Relaxed structures: Pb4SSe3

In Pb4SSe3 at 6 GPa, every Pb atom was replaced by Cd or Sn. Each began in the structure of Pb4SSe3, and the atoms and the lattice relaxed at 6 GPa within its symmetry.

Pb4SSe3 (Pm), at 6 GPa, relaxed in rev-vdW-DF2 (VASP):
{"group": "Pm", "cell": {"a": 4.085, "b": 4.344, "c": 11.264, "beta": 90.02}, "sites": [["Pb", "1a", 0.5011, 0, 0.3792], ["Pb", "1a", 0.9995, 0, 0.8798], ["Pb", "1b", 0.0004, 0.5, 0.1282], ["Pb", "1b", 0.4992, 0.5, 0.6188], ["S", "1b", 0.0004, 0.5, 0.3664], ["Se", "1a", 0.5002, 0, 0.1308], ["Se", "1a", 0.9996, 0, 0.6294], ["Se", "1b", 0.4997, 0.5, 0.8674]]}

Cd4SSe3 (P2/m), at 6 GPa, relaxed in rev-vdW-DF2 (VASP):
{"group": "P2/m", "cell": {"a": 3.894, "b": 3.891, "c": 11.015, "beta": 90.01}, "sites": [["Cd", "1a", 0, 0, 0], ["Cd", "1c", 0, 0, 0.5], ["Cd", "2n", 0.4993, 0.5, 0.257], ["S", "1h", 0.5, 0.5, 0.5], ["Se", "1e", 0.5, 0.5, 0], ["Se", "2m", 0.0006, 0, 0.7478]]}
